Relaxed structures: MgCo3C

The amount of Cu in MgCo3C was varied, by putting it in place of one Mg atom in cells of 70, 40 and 20 atoms. In each cell the atoms and the lattice relaxed.

MgCo3C (Pm-3m), spin-polarized, relaxed in PBEsol (our DFT code):
{"group": "Pm-3m", "cell": {"a": 3.728}, "sites": [["C", "1b", 0.5, 0.5, 0.5], ["Co", "3c", 0, 0.5, 0.5], ["Mg", "1a", 0, 0, 0]]}

MgCo3C (Pm-3m), spin-polarized, relaxed in AM05 (VASP):
{"group": "Pm-3m", "cell": {"a": 3.725}, "sites": [["C", "1b", 0.5, 0.5, 0.5], ["Co", "3c", 0, 0.5, 0.5], ["Mg", "1a", 0, 0, 0]]}

Cu substituting for Mg in MgCo3C (Pm-3m), 7.14% Cu, spin-polarized, relaxed in PBEsol (our DFT code):
{"group": "R-3", "cell": {"a": 13.933, "c": 12.9}, "sites": [["C", "6c", 0, 0, 0.2501], ["C", "18f", 0.0476, 0.2382, 0.9166], ["C", "18f", 0.0477, 0.2381, 0.4167], ["Co", "9d", 0, 0.5, 0.5], ["Co", "9e", 0, 0.5, 0], ["Co", "18f", 0.0233, 0.117, 0.8362], ["Co", "18f", 0.0233, 0.6189, 0.333], ["Co", "18f", 0.0239, 0.1191, 0.3331], ["Co", "18f", 0.0239, 0.6186, 0.8329], ["Co", "18f", 0.0704, 0.8596, 0], ["Co", "18f", 0.0711, 0.857, 0.4998], ["Cu", "3a", 0, 0, 0], ["Mg", "3b", 0, 0, 0.5], ["Mg", "18f", 0.0474, 0.2385, 0.1671], ["Mg", "18f", 0.0481, 0.2383, 0.6674]]}

Cu substituting for Mg in MgCo3C (Pm-3m), 12.5% Cu, spin-polarized, relaxed in PBEsol (our DFT code):
{"group": "Pm-3m", "cell": {"a": 7.442}, "sites": [["C", "8g", 0.2501, 0.2501, 0.2501], ["Co", "12i", 0, 0.246, 0.246], ["Co", "12j", 0.2495, 0.2495, 0.5], ["Cu", "1a", 0, 0, 0], ["Mg", "1b", 0.5, 0.5, 0.5], ["Mg", "3c", 0, 0.5, 0.5], ["Mg", "3d", 0, 0, 0.5]]}

Cu substituting for Mg in MgCo3C (Pm-3m), 25% Cu, spin-polarized, relaxed in PBEsol (our DFT code):
{"group": "Im-3m", "cell": {"a": 7.429}, "sites": [["C", "8c", 0.25, 0.25, 0.25], ["Co", "24h", 0, 0.2465, 0.2465], ["Cu", "2a", 0, 0, 0], ["Mg", "6b", 0, 0, 0.5]]}

Cu substituting for Mg in MgCo3C (Pm-3m), 25% Cu, spin-polarized, relaxed in AM05 (VASP):
{"group": "Im-3m", "cell": {"a": 7.422}, "sites": [["C", "8c", 0.25, 0.25, 0.25], ["Co", "24h", 0, 0.2464, 0.2464], ["Cu", "2a", 0, 0, 0], ["Mg", "6b", 0, 0, 0.5]]}

Cu substituting for Mg in MgCo3C (Pm-3m), 25% Cu, spin-polarized, relaxed in HSE06 (our DFT code) (doubtful):
{"group": "Im-3m", "cell": {"a": 7.71}, "sites": [["C", "8c", 0.25, 0.25, 0.25], ["Co", "24h", 0, 0.2501, 0.2501], ["Cu", "2a", 0, 0, 0], ["Mg", "6b", 0, 0, 0.5]]}

Cu substituting for Mg in MgCo3C (Pm-3m), 25% Cu, spin-polarized, relaxed in HISS (our DFT code) (doubtful):
{"group": "Im-3m", "cell": {"a": 7.872}, "sites": [["C", "8c", 0.25, 0.25, 0.25], ["Co", "24h", 0, 0.2535, 0.2535], ["Cu", "2a", 0, 0, 0], ["Mg", "6b", 0, 0, 0.5]]}
